Relaxed structures: La4PdNi

Films of La4PdNi with (101) faces were cut to different thicknesses. Each has the bulk's composition, and bare surfaces. The in-plane lattice was held at the bulk's, and all atoms relaxed.

The (101) surface of La4PdNi (P4/mcc), 4.7 Å film, relaxed in PBEsol:
12
Lattice="7.0642 0 0 0 9.515 0 0 0 16.0847" pbc="T T F"
La 5.814 3.52 6.361
La 2.308 8.179 6.471
Pd 3.679 1.645 7.13
La 2.147 4.349 7.276
La 5.825 8.953 7.285
Ni 0.273 6.419 7.377
Ni 6.791 4.071 8.708
La 1.24 1.536 8.799
La 4.917 6.141 8.808
Pd 3.385 8.845 8.955
La 4.756 2.311 9.613
La 1.25 6.97 9.723

The (101) surface of La4PdNi (P4/mcc), 7.1 Å film, relaxed in PBEsol:
18
Lattice="7.0642 0 0 0 9.515 0 0 0 18.4508" pbc="T T F"
La 5.883 3.801 6.67
La 2.215 8.121 6.666
Pd 3.644 1.402 7.006
La 5.713 8.829 7.129
La 2.252 4.2 7.155
Ni 0.201 6.144 7.328
La 1.072 1.441 8.736
La 4.66 6.108 8.94
Ni 0.138 4.177 9.225
Pd 3.517 8.935 9.225
La 4.66 2.247 9.511
La 1.072 6.914 9.715
Ni 0.201 2.21 11.123
La 2.252 4.155 11.296
La 5.713 9.041 11.322
Pd 3.644 6.953 11.445
La 2.215 0.233 11.785
La 5.883 4.554 11.781

The (101) surface of La4PdNi (P4/mcc), 9.5 Å film, relaxed in PBEsol:
24
Lattice="7.0642 0 0 0 9.515 0 0 0 20.8169" pbc="T T F"
La 5.821 3.892 6.487
La 2.029 8.178 6.594
Pd 3.464 1.493 6.998
La 2.214 4.256 7.139
La 5.582 9.003 7.074
Ni 0.088 6.416 7.309
La 1.067 1.545 8.917
Ni 0.016 4.188 8.886
La 4.806 6.063 9.003
Pd 3.408 8.794 9.028
La 4.705 2.291 9.472
La 1.25 6.746 9.764
La 5.814 8.988 11.053
La 2.36 3.929 11.345
La 2.258 0.157 11.813
Pd 3.656 6.94 11.789
Ni 7.048 2.032 11.931
La 5.997 4.675 11.9
Ni 6.976 9.319 13.508
La 4.851 1.964 13.678
La 1.483 6.732 13.743
Pd 3.6 4.727 13.819
La 5.035 7.557 14.223
La 1.244 2.328 14.33
